Relaxed structures: CuSiO3

The amount of Al in CuSiO3 was varied, by putting it in place of one Si atom in cells of 60, 40 and 20 atoms. In each cell the atoms and the lattice relaxed.

CuSiO3 (Pmma), spin-polarized, not the ground state, relaxed in LDA+U (VASP):
{"group": "Pmma", "cell": {"a": 8.374, "b": 2.808, "c": 4.564}, "sites": [["Cu", "2a", 0, 0, 0], ["O", "2e", 0.25, 0, 0.6134], ["O", "4j", 0.0903, 0.5, 0.219], ["Si", "2f", 0.25, 0.5, 0.419]]}

Al substituting for Si in CuSiO3 (Pmma), 8.33% Al, spin-polarized, not the ground state, relaxed in r2SCAN+rVV10 (our DFT code):
{"group": "Fmm2", "cell": {"a": 16.943, "b": 17.009, "c": 9.291}, "sites": [["Al", "4a", 0, 0, 0.4273], ["Cu", "16e", 0.1229, 0.0835, 0.7035], ["Cu", "16e", 0.1243, 0.2497, 0.2077], ["Cu", "16e", 0.1249, 0.0828, 0.2095], ["O", "8b", 0.25, 0.25, 0.4083], ["O", "8c", 0, 0.0829, 0.0067], ["O", "8c", 0, 0.0904, 0.5223], ["O", "8c", 0, 0.248, 0.0084], ["O", "8d", 0.0788, 0, 0.8151], ["O", "8d", 0.0836, 0, 0.3161], ["O", "8d", 0.1707, 0, 0.5973], ["O", "8d", 0.1712, 0, 0.0985], ["O", "16e", 0.0785, 0.1664, 0.3172], ["O", "16e", 0.0791, 0.1667, 0.8161], ["O", "16e", 0.17, 0.166, 0.0992], ["O", "16e", 0.172, 0.1674, 0.5998], ["O", "16e", 0.2496, 0.0836, 0.9076], ["Si", "4a", 0, 0, 0.9131], ["Si", "8c", 0, 0.166, 0.9135], ["Si", "8c", 0, 0.1671, 0.4193], ["Si", "8d", 0.2497, 0, 0.4999], ["Si", "16e", 0.2493, 0.1666, 0.0015]]}

Al substituting for Si in CuSiO3 (Pmma), 8.33% Al, spin-polarized, not the ground state, relaxed in rVV10 (our DFT code):
{"group": "Fmm2", "cell": {"a": 17.238, "b": 17.279, "c": 9.468}, "sites": [["Al", "4a", 0, 0, 0.825], ["Cu", "16e", 0.1234, 0.0835, 0.5461], ["Cu", "16e", 0.1243, 0.2498, 0.0424], ["Cu", "16e", 0.1248, 0.0828, 0.0403], ["O", "8b", 0.25, 0.25, 0.3377], ["O", "8c", 0, 0.0828, 0.2477], ["O", "8c", 0, 0.0905, 0.7325], ["O", "8c", 0, 0.2478, 0.2458], ["O", "8d", 0.0788, 0, 0.4361], ["O", "8d", 0.084, 0, 0.9333], ["O", "8d", 0.1708, 0, 0.1513], ["O", "8d", 0.1712, 0, 0.6514], ["O", "16e", 0.0785, 0.1667, 0.9335], ["O", "16e", 0.0791, 0.1666, 0.4348], ["O", "16e", 0.1698, 0.1661, 0.1505], ["O", "16e", 0.1723, 0.1673, 0.6491], ["O", "16e", 0.2495, 0.0836, 0.3382], ["Si", "4a", 0, 0, 0.3398], ["Si", "8c", 0, 0.1659, 0.3391], ["Si", "8c", 0, 0.1673, 0.8332], ["Si", "8d", 0.25, 0, 0.7475], ["Si", "16e", 0.2492, 0.1667, 0.246]]}

Al substituting for Si in CuSiO3 (Pmma), 12.5% Al, spin-polarized, not the ground state, relaxed in r2SCAN+rVV10 (our DFT code):
{"group": "Amm2", "cell": {"a": 8.437, "b": 11.351, "c": 9.302}, "sites": [["Al", "2a", 0, 0, 0.0938], ["Cu", "8f", 0.2447, 0.1258, 0.3701], ["Cu", "8f", 0.2497, 0.1241, 0.8758], ["O", "4c", 0.1581, 0, 0.4803], ["O", "4c", 0.168, 0, 0.9829], ["O", "4c", 0.3413, 0, 0.2649], ["O", "4c", 0.3414, 0, 0.7644], ["O", "4d", 0, 0.1227, 0.6731], ["O", "4d", 0, 0.1354, 0.1886], ["O", "4e", 0.5, 0.125, 0.5735], ["O", "4e", 0.5, 0.1258, 0.0755], ["O", "8f", 0.1579, 0.2491, 0.9836], ["O", "8f", 0.3415, 0.2482, 0.7662], ["Si", "2a", 0, 0, 0.5789], ["Si", "2b", 0.5, 0, 0.1671], ["Si", "2b", 0.5, 0, 0.6657], ["Si", "4d", 0, 0.2499, 0.5851], ["Si", "4e", 0.5, 0.2492, 0.6678]]}

Al substituting for Si in CuSiO3 (Pmma), 12.5% Al, spin-polarized, not the ground state, relaxed in rVV10 (our DFT code):
{"group": "Amm2", "cell": {"a": 8.584, "b": 11.531, "c": 9.484}, "sites": [["Al", "2a", 0, 0, 0.0911], ["Cu", "8f", 0.2454, 0.1257, 0.3704], ["Cu", "8f", 0.2498, 0.1241, 0.876], ["O", "4c", 0.1581, 0, 0.4794], ["O", "4c", 0.1687, 0, 0.983], ["O", "4c", 0.3413, 0, 0.7649], ["O", "4c", 0.3414, 0, 0.2656], ["O", "4d", 0, 0.1225, 0.6688], ["O", "4d", 0, 0.1354, 0.1834], ["O", "4e", 0.5, 0.125, 0.5778], ["O", "4e", 0.5, 0.1257, 0.0796], ["O", "8f", 0.158, 0.2495, 0.9827], ["O", "8f", 0.3416, 0.2484, 0.7669], ["Si", "2a", 0, 0, 0.5763], ["Si", "2b", 0.5, 0, 0.1695], ["Si", "2b", 0.5, 0, 0.6685], ["Si", "4d", 0, 0.2497, 0.5825], ["Si", "4e", 0.5, 0.2493, 0.6705]]}

Al substituting for Si in CuSiO3 (Pmma), 25% Al, spin-polarized, not the ground state, relaxed in r2SCAN+rVV10 (our DFT code):
{"group": "Amm2", "cell": {"a": 8.337, "b": 5.691, "c": 9.323}, "sites": [["Al", "2a", 0, 0, 0.9656], ["Cu", "8f", 0.2452, 0.2488, 0.7464], ["O", "4c", 0.1585, 0, 0.3572], ["O", "4c", 0.1709, 0, 0.8561], ["O", "4c", 0.3394, 0, 0.6379], ["O", "4c", 0.3395, 0, 0.1405], ["O", "4d", 0, 0.2356, 0.561], ["O", "4e", 0.5, 0.2496, 0.9492], ["Si", "2a", 0, 0, 0.4641], ["Si", "2b", 0.5, 0, 0.041], ["Si", "2b", 0.5, 0, 0.5399]]}

Al substituting for Si in CuSiO3 (Pmma), 25% Al, spin-polarized, not the ground state, relaxed in rVV10 (our DFT code):
{"group": "Amm2", "cell": {"a": 8.495, "b": 5.785, "c": 9.499}, "sites": [["Al", "2a", 0, 0, 0.9629], ["Cu", "8f", 0.2459, 0.2489, 0.7467], ["O", "4c", 0.1585, 0, 0.3562], ["O", "4c", 0.1713, 0, 0.8559], ["O", "4c", 0.3397, 0, 0.6387], ["O", "4c", 0.3397, 0, 0.1412], ["O", "4d", 0, 0.2356, 0.5558], ["O", "4e", 0.5, 0.2497, 0.9535], ["Si", "2a", 0, 0, 0.4613], ["Si", "2b", 0.5, 0, 0.0437], ["Si", "2b", 0.5, 0, 0.5426]]}

Al substituting for Si in CuSiO3 (Pmma), 25% Al, spin-polarized, not the ground state, relaxed in LDA+U (VASP):
{"group": "Amm2", "cell": {"a": 8.143, "b": 5.638, "c": 9.202}, "sites": [["Al", "2a", 0, 0, 0.9699], ["Cu", "8f", 0.2439, 0.2489, 0.7455], ["O", "4c", 0.1615, 0, 0.359], ["O", "4c", 0.1736, 0, 0.8578], ["O", "4c", 0.3359, 0, 0.6365], ["O", "4c", 0.3362, 0, 0.139], ["O", "4d", 0, 0.2363, 0.569], ["O", "4e", 0.5, 0.2499, 0.9423], ["Si", "2a", 0, 0, 0.4686], ["Si", "2b", 0.5, 0, 0.0367], ["Si", "2b", 0.5, 0, 0.5359]]}
